Relaxed structures: MoS2

In a sheet of MoS2, one Mo atom in 12 was replaced by Fe or In. All runs used one cell of 36 atoms, in which the atoms and the in-plane lattice relaxed.

Fe substituting for Mo in a sheet of MoS2, 1 in 12, spin-polarized, relaxed in PBEsol (GPAW):
36
Lattice="0 10.862 0 -9.4068 -5.431 0 0 0 16.1307" pbc="T T F"
S -6.264 -1.806 6.501
S -3.132 -1.805 6.498
S -7.842 0.9 6.498
S -4.697 0.906 6.498
S -6.275 3.626 6.498
S -3.142 3.625 6.501
S -4.71 6.337 6.498
S -1.565 6.331 6.498
S 0 9.044 6.501
S -7.919 -4.48 6.576
S -1.488 0.951 6.576
S 0 3.528 6.576
Mo -6.255 -3.608 8.065
Mo -7.82 -0.897 8.065
Mo -4.694 -0.9 8.065
Mo -6.271 1.81 8.065
Mo -3.152 1.823 8.065
Fe 0 1.81 8.065
Mo -7.842 4.505 8.065
Mo -4.713 4.531 8.065
Mo -1.587 4.534 8.065
Mo -3.136 7.241 8.065
Mo 0 7.231 8.065
Mo -1.565 9.936 8.065
S -7.919 -4.48 9.555
S -6.264 -1.806 9.629
S -3.132 -1.805 9.633
S -7.842 0.9 9.633
S -4.697 0.906 9.633
S -1.488 0.951 9.555
S 0 3.528 9.555
S -6.275 3.626 9.633
S -3.142 3.625 9.629
S -4.71 6.337 9.633
S -1.565 6.331 9.633
S 0 9.044 9.629

In substituting for Mo in a sheet of MoS2, 1 in 12, spin-polarized, relaxed in PBEsol (GPAW):
36
Lattice="0 11.0377 0 -9.559 -5.5189 0 0 0 16.1307" pbc="T T F"
S -6.408 -1.86 6.532
S -3.241 -1.871 6.505
S -1.767 0.819 6.479
S -4.834 0.888 6.505
S -7.966 0.983 6.505
S -6.318 3.648 6.505
S -3.151 3.659 6.532
S 0 3.88 6.479
S -7.792 6.338 6.479
S -4.725 6.407 6.505
S -1.593 6.502 6.505
S 0 9.239 6.532
Mo -4.811 -0.938 8.065
Mo -7.953 -0.815 8.065
Mo -6.373 1.84 8.065
Mo -3.284 1.798 8.065
In 0 1.84 8.065
Mo -7.882 4.535 8.065
Mo -4.748 4.581 8.065
Mo -1.606 4.704 8.065
Mo -6.275 7.317 8.065
Mo -3.186 7.358 8.065
Mo 0 7.395 8.065
Mo -1.677 10.054 8.065
S -6.408 -1.86 9.599
S -3.241 -1.871 9.626
S -4.834 0.888 9.626
S -7.966 0.983 9.626
S -6.318 3.648 9.626
S -3.151 3.659 9.599
S -4.725 6.407 9.626
S -1.593 6.502 9.626
S 0 9.239 9.599
S -1.767 0.819 9.652
S 0 3.88 9.652
S -7.792 6.338 9.652
